Relaxed structures: MgScAu2

The outermost plane of Au on both faces of a (110) film of MgScAu2 was replaced by Cu, Zn or Ag. The film has 16 atoms in its cell. They relaxed, at the in-plane lattice that an earlier step gave it.

A (110) film of MgScAu2, about 9 Å thick, relaxed in PBEsol (our DFT code):
16
Lattice="4.6698 0 0 0 6.6041 0 0 0 20.0048" pbc="T T F"
Mg 2.335 0 6.484
Sc 2.335 3.302 6.515
Au 0 1.701 6.639
Au 0 4.903 6.639
Sc 0 0 8.83
Au 2.335 1.68 8.811
Au 2.335 4.924 8.811
Mg 0 3.302 8.904
Mg 2.335 0 11.101
Au 0 1.622 11.193
Sc 2.335 3.302 11.175
Au 0 4.982 11.193
Au 2.335 1.601 13.365
Au 2.335 5.003 13.365
Sc 0 0 13.49
Mg 0 3.302 13.521

A (110) film of MgScAu2, about 9 Å thick, relaxed in r2SCAN (VASP):
16
Lattice="4.6698 0 0 0 6.6041 0 0 0 20.0048" pbc="T T F"
Mg 2.335 0 6.464
Sc 2.335 3.302 6.475
Au 0 1.676 6.58
Au 0 4.928 6.58
Sc 0 0 8.817
Au 2.335 1.687 8.812
Au 2.335 4.918 8.812
Mg 0 3.302 8.868
Mg 2.335 0 11.137
Au 0 1.615 11.193
Sc 2.335 3.302 11.188
Au 0 4.989 11.193
Au 2.335 1.626 13.425
Au 2.335 4.979 13.425
Sc 0 0 13.53
Mg 0 3.302 13.541

A (110) film of MgScAu2, about 9 Å thick, with Cu for the outermost Au, relaxed in PBEsol (our DFT code):
16
Lattice="4.6698 0 0 0 6.6041 0 0 0 20.0362" pbc="T T F"
Sc 2.335 3.302 6.528
Mg 2.335 0 6.56
Cu 0 1.917 6.856
Cu 0 4.687 6.856
Au 2.335 1.698 8.739
Au 2.335 4.906 8.739
Sc 0 0 8.817
Mg 0 3.302 9.056
Mg 2.335 0 10.98
Sc 2.335 3.302 11.219
Au 0 1.604 11.298
Au 0 5 11.298
Cu 2.335 1.385 13.18
Cu 2.335 5.219 13.18
Sc 0 0 13.509
Mg 0 3.302 13.477

A (110) film of MgScAu2, about 9 Å thick, with Cu for the outermost Au, relaxed in r2SCAN (VASP):
16
Lattice="4.6698 0 0 0 6.6041 0 0 0 20.0362" pbc="T T F"
Mg 2.335 0 6.548
Sc 2.335 3.302 6.484
Cu 0 1.896 6.808
Cu 0 4.708 6.808
Au 2.335 1.699 8.732
Au 2.335 4.905 8.732
Sc 0 0 8.816
Mg 0 3.302 9.024
Mg 2.335 0 11.012
Sc 2.335 3.302 11.22
Au 0 1.603 11.304
Au 0 5.001 11.304
Cu 2.335 1.406 13.229
Cu 2.335 5.198 13.229
Mg 0 3.302 13.488
Sc 0 0 13.553

A (110) film of MgScAu2, about 9 Å thick, with Zn for the outermost Au, relaxed in PBEsol (our DFT code):
16
Lattice="4.6698 0 0 0 6.6041 0 0 0 20.0362" pbc="T T F"
Mg 2.335 0 6.508
Sc 2.335 3.302 6.478
Zn 0 1.782 6.607
Zn 0 4.823 6.607
Au 2.335 1.713 8.726
Au 2.335 4.891 8.726
Sc 0 0 8.861
Mg 0 3.302 9.007
Mg 2.335 0 11.029
Sc 2.335 3.302 11.175
Au 0 1.589 11.31
Au 0 5.016 11.31
Zn 2.335 1.52 13.429
Zn 2.335 5.084 13.429
Mg 0 3.302 13.528
Sc 0 0 13.558

A (110) film of MgScAu2, about 9 Å thick, with Zn for the outermost Au, relaxed in r2SCAN (VASP):
16
Lattice="4.6698 0 0 0 6.6041 0 0 0 20.0362" pbc="T T F"
Sc 2.335 3.302 6.43
Mg 2.335 0 6.482
Zn 0 1.749 6.546
Zn 0 4.855 6.546
Au 2.335 1.713 8.707
Au 2.335 4.891 8.707
Sc 0 0 8.861
Mg 0 3.302 8.974
Mg 2.335 0 11.062
Sc 2.335 3.302 11.175
Au 0 1.589 11.329
Au 0 5.015 11.329
Zn 2.335 1.553 13.491
Zn 2.335 5.051 13.491
Sc 0 0 13.606
Mg 0 3.302 13.554

A (110) film of MgScAu2, about 9 Å thick, with Ag for the outermost Au, relaxed in PBEsol (our DFT code):
16
Lattice="4.6698 0 0 0 6.6041 0 0 0 20.0362" pbc="T T F"
Mg 2.335 0 6.494
Sc 2.335 3.302 6.548
Ag 0 1.652 6.607
Ag 0 4.952 6.607
Au 2.335 1.662 8.773
Au 2.335 4.942 8.773
Sc 0 0 8.92
Mg 0 3.302 8.907
Mg 2.335 0 11.129
Sc 2.335 3.302 11.116
Au 0 1.64 11.263
Au 0 4.964 11.263
Ag 2.335 1.65 13.429
Ag 2.335 4.954 13.429
Sc 0 0 13.489
Mg 0 3.302 13.542

A (110) film of MgScAu2, about 9 Å thick, with Ag for the outermost Au, relaxed in r2SCAN (VASP):
16
Lattice="4.6698 0 0 0 6.6041 0 0 0 20.0362" pbc="T T F"
Mg 2.335 0 6.486
Ag 0 1.632 6.539
Sc 2.335 3.302 6.5
Ag 0 4.972 6.539
Au 2.335 1.674 8.766
Au 2.335 4.93 8.766
Sc 0 0 8.903
Mg 0 3.302 8.884
Sc 2.335 3.302 11.133
Mg 2.335 0 11.152
Au 0 1.628 11.27
Au 0 4.977 11.27
Sc 0 0 13.536
Ag 2.335 1.67 13.498
Mg 0 3.302 13.55
Ag 2.335 4.934 13.498
